Relaxed structures: InAlN2

One point defect at a time was put into strained InAlN2: In vacancy; H interstitial. The perfect cell has 32 atoms. Its lattice was held, and the atoms relaxed.

InAlN2 (Cm), under +1% of biaxial strain in the (10-10) plane (on the ordered crystal's own axes), relaxed in PBEsol (Quantum ESPRESSO):
{"group": "Cm", "cell": {"a": 5.674, "b": 3.34, "c": 5.503, "beta": 90.01}, "sites": [["Al", "2a", 0.0002, 0, 0.994], ["In", "2a", 0.1655, 0.5, 0.4938], ["N", "2a", 0.0024, 0, 0.6526], ["N", "2a", 0.1653, 0.5, 0.096]]}

A neutral In vacancy in InAlN2 (Cm), under +1% of biaxial strain in the (10-10) plane (on the ordered crystal's own axes), 32-atom cell, spin-polarized, relaxed in PBEsol (Quantum ESPRESSO):
31
Lattice="0 -5.5026 -5.6735 0 -5.5039 5.6747 -6.6807 -5.5033 0.0006" pbc="T T T"
In -3.299 -8.213 -3.797
N 0 -5.764 -3.765
N -1.669 -9.155 -2.89
Al -4.983 -10.947 -2.813
N -4.97 -9.055 -2.792
Al -1.697 -5.443 -2.814
In -5.056 -13.715 -1.029
In -1.625 -8.212 -1.029
N -5.002 -11.535 -0.932
N -5.02 -6.042 -0.941
N -1.678 -6.032 -0.932
In -5.029 -8.221 -0.836
In -1.651 -2.718 -0.836
Al -3.321 -10.972 -0.008
Al 0 -10.966 -0.025
N -3.281 -9.086 -0.039
N 0 -9.085 -0.027
Al -3.359 -5.469 -0.009
Al 0 -5.506 0.037
N -3.399 -3.583 -0.039
N 0 -3.64 0.035
N -3.335 -11.536 1.893
In 0 -8.285 1.913
In -3.382 -8.213 1.877
N 0 -6.106 1.898
N -3.346 -6.032 1.893
Al -5.039 -11.025 2.814
N -5.012 -9.156 2.784
Al -1.642 -5.522 2.813
N -1.71 -9.056 2.882
N -1.66 -6.043 4.733

A neutral H interstitial in InAlN2 (Cm), under +1% of biaxial strain in the (10-10) plane (on the ordered crystal's own axes), 32-atom cell, relaxed in PBEsol (Quantum ESPRESSO):
33
Lattice="0 -5.5026 -5.6735 0 -5.5039 5.6747 -6.6807 -5.5033 0.0006" pbc="T T T"
In -3.357 -8.146 -3.822
N -0.011 -5.988 -3.747
N -4.997 -9.059 -2.904
N -1.717 -9.059 -2.904
Al -5.022 -10.936 -2.834
Al -1.669 -5.441 -2.8
In -5.012 -8.22 -0.961
In -1.702 -8.22 -0.961
In -5.142 -13.595 -0.882
N -5.028 -11.447 -0.919
N -1.686 -11.447 -0.919
N -5.031 -6.031 -0.91
N -1.682 -6.031 -0.91
In -1.571 -2.588 -0.883
N -3.357 -3.687 -0.183
Al -3.357 -10.915 0.026
Al -0.005 -10.941 0.032
N -6.661 -9.072 0.023
N -0.052 -9.072 0.023
N -3.357 -9.047 0.019
Al -3.357 -5.589 0.044
Al -0.027 -5.438 0.031
N -3.357 -11.47 1.917
In -6.669 -8.185 1.929
In -3.357 -8.208 1.939
In -0.044 -8.185 1.929
N -3.357 -6.016 1.929
N -0.021 -5.989 1.927
Al -1.692 -5.433 2.839
Al -5.044 -10.945 2.874
N -5.018 -9.059 2.919
N -1.696 -9.059 2.919
H -3.357 -9.363 4.449
